Crystal record: HoRh3Ni3Si4 (P-6m2)

The starting structure is that of LaRh6Ge4 (P-6m2), with La replaced by Ho, the Rh on one of its sites replaced by Ni, and Ge replaced by Si.

Method
VASP relaxed the atoms and the lattice in PBE, with PBE PAW potentials (Si, Ni_pv, Rh_pv, Ho_3), a 520 eV cutoff, Gaussian smearing of 0.1 eV and 5×5×7 k-points along the computed cell's own vectors. The spins are collinear and spin–orbit coupling is left out, so no moment has an orbital part. An atom's moment is the part within a sphere round it, so the atoms' moments needn't add up to the cell's.

Computing times, on virtual CPUs of a shared Intel Xeon server
Method | k-points | Work | Runs | Total CPU time
PBE (VASP) | 5×5×7 | 1 cell of 11 atoms, relaxed | 6 | 4.1 h
A total includes any relaxation, mostly from another method's geometry, and further runs for band edges, spin states, other properties or references, whose cells and meshes can differ.

The 4f electrons of Ho are frozen in the core, as in Ho³⁺, so no computed moment includes theirs. By Hund's rules the free ion has 10 μB, from spin and orbit together, and a crystal's field can lower that. The PBE formation energy is against the pure elements, each relaxed by the same method, and has no fitted corrections. In a test on known compounds, such values lay typically 0.05 eV per atom from measured enthalpies, and over 0.18 in one case of ten. It doesn't show whether the crystal is stable against other compounds.

Results
Net spin moment of the 11-atom cell, without the 4f electrons of Ho: PBE gives 0.00 μB
Formation energy: PBE gives −0.858 eV/atom
Volume: PBE gives 13.71 Å³ per atom

In PBE the state given has no atom with a moment of 0.1 μB or more, and no gap or one of under 0.1 eV. Its spins started with sizes of 1.5 μB on Ni. The crystal was first relaxed from a start with parallel spins, and two other patterns of signs were then tried at that geometry. Both ended with much the same moments as the first. An order that wasn't tried may lie lower. The relaxation kept the symmetry of the atoms and their starting spins. Any distortions of under 0.02 Å were then averaged out.

Structure
The crystal is hexagonal (P-6m2). Its 11-atom cell in extended XYZ format, in Å:
11
Lattice="6.8379 0 0 -3.4189 5.9218 0 0 0 3.7233" pbc="T T T"
Si 3.419 1.974 0
Si 0 2.308 1.862
Si 1.42 4.768 1.862
Si -1.42 4.768 1.862
Ni 3.419 3.524 1.862
Ni 2.076 1.199 1.862
Ni 4.761 1.199 1.862
Rh 0 5.559 0
Rh -1.395 3.142 0
Rh 1.395 3.142 0
Ho 0 0 0

Spin moments in μB, without the 4f electrons of Ho, in the same order of atoms:
PBE: 0.00 0.00 0.00 0.00 0.00 0.00 0.00 0.00 0.00 0.00 0.00